Relaxed structures: Ge6C

In Ge6C, one Ge atom in 24 (site 5 of 6) was replaced by P, As or Sb. All runs used one cell of 28 atoms, in which the atoms and the lattice relaxed.

Ge6C (C2/m), relaxed in r2SCAN:
{"group": "C2/m", "cell": {"a": 16.543, "b": 3.791, "c": 9.343, "beta": 112.59}, "sites": [["C", "4i", 0.1398, 0, 0.2944], ["Ge", "4i", 0.014, 0, 0.1419], ["Ge", "4i", 0.068, 0.5, 0.8279], ["Ge", "4i", 0.0776, 0.5, 0.5771], ["Ge", "4i", 0.148, 0, 0.5152], ["Ge", "4i", 0.2015, 0.5, 0.2809], ["Ge", "4i", 0.2132, 0.5, 0.0264]]}

Ge6C (C2/m), relaxed in PBEsol:
{"group": "C2/m", "cell": {"a": 16.533, "b": 3.783, "c": 9.342, "beta": 112.68}, "sites": [["C", "4i", 0.1401, 0, 0.2934], ["Ge", "4i", 0.0146, 0, 0.142], ["Ge", "4i", 0.0684, 0.5, 0.8279], ["Ge", "4i", 0.078, 0.5, 0.5766], ["Ge", "4i", 0.1487, 0, 0.5136], ["Ge", "4i", 0.2008, 0.5, 0.2817], ["Ge", "4i", 0.2136, 0.5, 0.0281]]}

P substituting for Ge (site 5 of 6) in Ge6C (C2/m), 1 in 24, relaxed in r2SCAN:
28
Lattice="-0.0003 -7.6755 -0.0001 8.2018 -1.9185 -0.052 4.6944 1.9192 8.5329" pbc="T T T"
Ge 3.433 -5.751 0.24
Ge 3.435 -1.924 0.242
Ge 7.91 -5.77 1.167
Ge 7.905 -1.905 1.157
P 6.485 -7.675 1.442
Ge 6.453 -3.838 1.438
Ge 2.257 -5.758 2.393
Ge 2.224 -1.917 2.383
C 9.434 -5.819 2.471
C 9.433 -1.857 2.453
Ge 5.454 -7.677 3.573
Ge 5.421 -3.836 3.601
Ge 4.058 -5.757 4.087
Ge 4.047 -1.918 4.083
Ge 8.822 -5.765 4.39
Ge 8.832 -1.91 4.371
Ge 7.47 -3.833 4.876
Ge 7.462 -0.005 4.914
C 3.44 -5.78 6.003
C 3.453 -1.894 6.006
Ge 10.659 -5.758 6.086
Ge 10.638 -1.917 6.071
Ge 6.446 -3.849 7.049
Ge 6.405 0.013 7.091
Ge 4.97 -5.736 7.299
Ge 4.99 -1.938 7.306
Ge 9.488 -1.92 8.241
Ge 9.517 -5.755 8.295

P substituting for Ge (site 5 of 6) in Ge6C (C2/m), 1 in 24, relaxed in PBEsol:
28
Lattice="-0.0001 -7.6629 0.0001 8.1841 -1.9156 -0.0553 4.6807 1.9157 8.5232" pbc="T T T"
Ge 3.431 -5.744 0.252
Ge 3.432 -1.919 0.255
Ge 7.894 -5.761 1.162
Ge 7.888 -1.902 1.152
P 6.473 -7.662 1.443
Ge 6.431 -3.832 1.435
Ge 2.241 -5.749 2.395
Ge 2.201 -1.914 2.384
C 9.418 -1.859 2.434
C 9.42 -5.806 2.455
Ge 5.395 -3.83 3.601
Ge 5.435 -0.003 3.57
Ge 4.034 -5.75 4.095
Ge 4.019 -1.914 4.089
Ge 8.826 -1.907 4.349
Ge 8.815 -5.756 4.37
Ge 7.461 -3.826 4.862
Ge 7.453 -0.006 4.906
C 3.421 -5.77 6.005
C 3.438 -1.891 6.009
Ge 10.647 -5.747 6.071
Ge 10.625 -1.916 6.054
Ge 6.437 -3.845 7.04
Ge 6.39 0.015 7.086
Ge 4.949 -5.724 7.289
Ge 4.974 -1.937 7.297
Ge 9.46 -1.917 8.214
Ge 9.501 -5.746 8.278

As substituting for Ge (site 5 of 6) in Ge6C (C2/m), 1 in 24, relaxed in r2SCAN:
28
Lattice="-0.0002 -7.6975 -0.0003 8.2296 -1.9242 -0.0525 4.71 1.9248 8.5591" pbc="T T T"
Ge 3.428 -5.758 0.235
Ge 3.43 -1.94 0.234
Ge 7.974 -5.739 1.159
Ge 7.973 -1.959 1.153
As 6.5 -7.697 1.438
Ge 6.475 -3.849 1.444
Ge 2.27 -5.774 2.404
Ge 2.259 -1.923 2.398
C 9.485 -5.808 2.478
C 9.486 -1.89 2.466
Ge 5.447 -3.849 3.617
Ge 5.449 0 3.651
Ge 4.065 -5.764 4.117
Ge 4.063 -1.933 4.116
Ge 8.856 -5.774 4.391
Ge 8.864 -1.923 4.381
Ge 7.496 -3.845 4.899
Ge 7.504 -0.003 4.922
C 3.444 -5.786 6.033
C 3.449 -1.91 6.034
Ge 10.682 -5.773 6.099
Ge 10.67 -1.923 6.092
Ge 6.453 -3.852 7.071
Ge 6.431 0.005 7.091
Ge 4.994 -5.761 7.312
Ge 5.001 -1.935 7.316
Ge 9.482 -5.771 8.267
Ge 9.52 -1.925 8.269

As substituting for Ge (site 5 of 6) in Ge6C (C2/m), 1 in 24, relaxed in PBEsol:
28
Lattice="0.0001 -7.6842 -0.0003 8.2129 -1.9212 -0.0563 4.6963 1.9213 8.5501" pbc="T T T"
Ge 3.425 -5.747 0.247
Ge 3.425 -1.937 0.243
Ge 7.959 -1.958 1.147
Ge 7.961 -5.727 1.154
As 6.486 -7.684 1.438
Ge 6.454 -3.842 1.441
Ge 2.254 -5.764 2.407
Ge 2.24 -1.92 2.399
C 9.474 -1.891 2.448
C 9.473 -5.794 2.46
Ge 5.423 -3.842 3.618
Ge 5.429 -0.001 3.653
Ge 4.041 -5.755 4.126
Ge 4.037 -1.929 4.124
Ge 8.851 -5.763 4.369
Ge 8.86 -1.921 4.358
Ge 7.499 -7.688 4.911
Ge 7.488 -3.838 4.887
C 3.425 -5.775 6.036
C 3.431 -1.908 6.038
Ge 10.668 -5.763 6.085
Ge 10.658 -1.921 6.075
Ge 6.442 -3.847 7.063
Ge 6.416 0.006 7.082
Ge 4.974 -5.75 7.302
Ge 4.983 -1.933 7.307
Ge 9.459 -5.762 8.247
Ge 9.494 -1.922 8.243

Sb substituting for Ge (site 5 of 6) in Ge6C (C2/m), 1 in 24, relaxed in r2SCAN:
28
Lattice="0.0003 -7.7442 -0.0002 8.276 -1.9364 -0.048 4.7413 1.9361 8.6104" pbc="T T T"
Ge 3.415 -5.774 0.228
Ge 3.419 -1.97 0.223
Ge 8.085 -5.696 1.153
Ge 8.09 -2.05 1.155
Sb 6.514 -7.746 1.436
Ge 6.52 -3.872 1.454
Ge 2.293 -5.81 2.428
Ge 2.318 -1.935 2.431
C 9.578 -5.789 2.494
C 9.581 -1.956 2.499
Ge 5.497 -3.874 3.648
Ge 5.442 0.002 3.793
Ge 4.083 -5.78 4.173
Ge 4.093 -1.965 4.178
Ge 8.918 -5.796 4.398
Ge 8.922 -1.949 4.406
Ge 7.58 -7.745 4.944
Ge 7.544 -3.872 4.945
C 3.456 -5.8 6.089
Ge 10.723 -5.808 6.125
C 3.446 -1.944 6.086
Ge 10.724 -1.937 6.139
Ge 6.466 -3.862 7.115
Ge 6.478 -0.01 7.101
Ge 5.04 -5.811 7.343
Ge 5.023 -1.932 7.339
Ge 9.42 -5.806 8.22
Ge 9.578 -1.937 8.327

Sb substituting for Ge (site 5 of 6) in Ge6C (C2/m), 1 in 24, relaxed in PBEsol:
28
Lattice="0.0005 -7.73 -0.0002 8.255 -1.933 -0.0518 4.7252 1.9324 8.598" pbc="T T T"
Ge 3.409 -5.761 0.241
Ge 3.411 -1.97 0.233
Ge 8.069 -5.684 1.146
Ge 8.073 -2.048 1.148
Sb 6.49 -7.732 1.433
Ge 6.497 -3.864 1.453
Ge 2.273 -5.799 2.43
Ge 2.3 -1.932 2.43
C 9.563 -5.782 2.475
C 9.565 -1.95 2.479
Ge 5.473 -3.868 3.651
Ge 5.419 0.002 3.798
Ge 4.055 -5.768 4.18
Ge 4.066 -1.963 4.185
Ge 8.91 -5.785 4.373
Ge 8.913 -1.946 4.381
Ge 7.575 -7.731 4.93
Ge 7.536 -3.865 4.934
C 3.434 -5.79 6.092
Ge 10.705 -5.798 6.11
C 3.422 -1.94 6.088
Ge 10.707 -1.933 6.119
Ge 6.45 -3.854 7.104
Ge 6.46 -0.01 7.086
Ge 5.018 -5.8 7.329
Ge 4.999 -1.929 7.325
Ge 9.383 -5.796 8.192
Ge 9.55 -1.934 8.299
